Relaxed structures: WMoO6

In WMoO6, every W atom was replaced by Te or Re. Each began in the structure of WMoO6, and the atoms and the lattice relaxed within its symmetry.

ReMoO6 (P21/m), relaxed in PBE (VASP):
{"group": "P2_1/m", "cell": {"a": 6.601, "b": 5.364, "c": 6.602, "beta": 108.66}, "sites": [["Mo", "2e", 0.3561, 0.75, 0.1028], ["O", "2b", 0.5, 0, 0], ["O", "2c", 0, 0, 0.5], ["O", "2e", 0.1205, 0.75, 0.8694], ["O", "2e", 0.3766, 0.25, 0.6264], ["O", "4f", 0.2479, 0.002, 0.2512], ["Re", "2e", 0.1432, 0.25, 0.391]]}

ReMoO6 (P21/m), held on the lattice of WMoO6, relaxed in PBE (VASP):
{"group": "P2_1/m", "cell": {"a": 6.707, "b": 5.33, "c": 6.707, "beta": 105.19}, "sites": [["Mo", "2e", 0.0847, 0.25, 0.3384], ["O", "2b", 0.5, 0, 0], ["O", "2c", 0, 0, 0.5], ["O", "2e", 0.1309, 0.75, 0.8759], ["O", "2e", 0.3839, 0.25, 0.6299], ["O", "4f", 0.2468, 0.5014, 0.2448], ["Re", "2e", 0.401, 0.75, 0.1536]]}
